Relaxed structures: CuMoF6

The Cu and Mo atoms of CuMoF6 were arranged in different patterns on the sites that they share. All patterns used one cell of 24 atoms with 6 of these sites, and the atoms and the lattice relaxed.

CuMoF6 (R-3), spin-polarized, relaxed in PBEsol (GPAW):
{"group": "R-3", "cell": {"a": 5.074, "c": 14.051}, "sites": [["Cu", "3a", 0, 0, 0], ["F", "18f", 0.0167, 0.6457, 0.246], ["Mo", "3b", 0, 0, 0.5]]}

CuMoF6 (P3), spin-polarized, relaxed in PBEsol (GPAW) (doubtful):
{"group": "P3", "cell": {"a": 5.233, "c": 13.684}, "sites": [["Cu", "1a", 0, 0, 0.0204], ["Cu", "1b", "1/3", "2/3", 0.1529], ["Cu", "1b", "1/3", "2/3", 0.6792], ["F", "3d", 0.0008, 0.6186, 0.2582], ["F", "3d", 0.0268, 0.3337, 0.0866], ["F", "3d", 0.0464, 0.7189, 0.5838], ["F", "3d", 0.3357, 0.0661, 0.4186], ["F", "3d", 0.3401, 0.288, 0.9154], ["F", "3d", 0.3922, 0.0266, 0.7585], ["Mo", "1a", 0, 0, 0.5084], ["Mo", "1c", "2/3", "1/3", 0.3265], ["Mo", "1c", "2/3", "1/3", 0.8438]]}

CuMoF6 (P-3), spin-polarized, relaxed in PBEsol (GPAW):
{"group": "P-3", "cell": {"a": 5.303, "c": 13.2}, "sites": [["Cu", "1b", 0, 0, 0.5], ["Cu", "2d", "1/3", "2/3", 0.627], ["F", "6g", 0.0035, 0.3906, 0.7505], ["F", "6g", 0.0166, 0.7117, 0.5842], ["F", "6g", 0.0686, 0.3426, 0.0857], ["Mo", "1a", 0, 0, 0], ["Mo", "2d", "1/3", "2/3", 0.1855]]}
